Computed properties of Ti2V2GeSi (P4mm)

This crystal was built from Hf2V2GeSi (P4mm; itself made from HfVSi by substitution) by replacing Hf by Ti.

Structure relaxed by PBE in the program VASP. Relaxed separately: the machine-learned potential PET-OMat-S, r2SCAN (our DFT code) and PBEsol (our DFT code).

Computing times, on virtual CPUs of a shared Intel Xeon (Granite Rapids) server
Method | k-points | One run
PBE (VASP) | 10×10×5 | not given
PBEsol (our DFT code) | 10×10×5 | 18 s on 1 CPU
r2SCAN (our DFT code) | 10×10×5 | 48 s on 1 CPU
PET-OMat-S | n/a | under 1 s on 1 CPU
One run is the wall time to compute the 6-atom cell from scratch, at fixed geometry with those k-points, plus any analysis of its bands, orbitals and charges, which differs between methods.

The density of states is a broadened average over interpolated bands, and can be 20% or more from the value at the Fermi level itself.

The crystal is tetragonal, P4mm (No. 99), with a = 3.564 Å, c = 7.017 Å. Its sites are Si 1b (1/2, 1/2, 0.737); V 2c (0, 1/2, 0.995); Ge 1a (0, 0, 0.264); Ti 1a (0, 0, 0.642), 1b (1/2, 1/2, 0.366).

At 0 K, PET-OMat-S finds almost no stiffness against one strain.

Property | Method and value
Formation energy (eV/atom) | PBE gives −0.622, PET-OMat-S gives −0.615, r2SCAN gives −0.680, PBEsol gives −0.681
Volume per atom (Å³) | PBE gives 14.86, PET-OMat-S gives 14.89, r2SCAN gives 14.66, PBEsol gives 14.35
Density of states at E_F (states/eV per atom) | PBE gives 0.59, r2SCAN gives 0.54, PBEsol gives 0.56

It has no band gap in PBE, and the states at the Fermi level are mainly V d and Ti d.